Monoclinic Rb2Cu2ZrS4 from first principles

The starting structure is a calculated one, made by putting other elements into a structure from the Materials Project or the Crystallography Open Database and relaxing it with the learned potential PET-OMat.

The geometry is from r2SCAN (our DFT code, 500 eV cutoff) under symmetry constraints. Values from the hybrid HSE06 (our DFT code), PBEsol (our DFT code) and the machine-learned potential SevenNet-l3i5 follow a separate relaxation.

Computing times, on virtual CPUs of a shared AMD EPYC server
Method | k-points | One run
r2SCAN (our DFT code) | 7×4×3 | 79 s on 1 CPU
r2SCAN (VASP) | 7×4×3 | not given
PBEsol (our DFT code) | 7×4×3 | 46 s on 1 CPU
r2SCAN+rVV10 (our DFT code) | 7×4×3 | 43 s on 1 CPU
MVS (VASP) | 7×4×3 | not given
HSE06 (our DFT code) | 7×4×3 | 1.7 min on 2 CPUs
SevenNet-l3i5 | n/a | under 1 s on 1 CPU
One run is the wall time to compute the 9-atom cell from scratch, at fixed geometry with those k-points, plus any analysis of its bands, orbitals and charges, which differs between methods.

The formation energy's elemental references include the S8 molecule.

{"space_group": "C2/m (No. 12)", "abc_angstrom": [14.022, 3.834, 7.738], "angles": [90, 108.23, 90], "sites": [["S", "4i", 0.1928, 0, 0.1654], ["S", "4i", 0.4812, 0, 0.218], ["Cu", "4i", 0.3216, 0, 0.0138], ["Rb", "4i", 0.1368, 0, 0.5609], ["Zr", "2a", 0, 0, 0]]}

Zr has 6 S at 2.60 to 2.62 Å.

At 0 K, PBEsol finds no imaginary vibration at the zone centre.

Band gap (eV): r2SCAN gives 0.16, HSE06 gives 0.90, PBEsol gives 0.00
Formation energy (eV/atom): r2SCAN gives −1.299, HSE06 gives −1.237, PBEsol gives −1.144, SevenNet-l3i5 gives −1.087
Volume per atom (Å³): r2SCAN gives 21.95, HSE06 gives 22.15, PBEsol gives 21.10, SevenNet-l3i5 gives 22.33
Bulk modulus (GPa): PBEsol gives 50, SevenNet-l3i5 gives 44
Shear modulus (GPa): PBEsol gives 30, SevenNet-l3i5 gives 23
Debye temperature from elasticity (K): PBEsol gives 306, SevenNet-l3i5 gives 270
Highest TO phonon at Γ (cm⁻¹): PBEsol gives 323, SevenNet-l3i5 gives 306

The r2SCAN gap is so narrow that the bands may be crossed or inverted.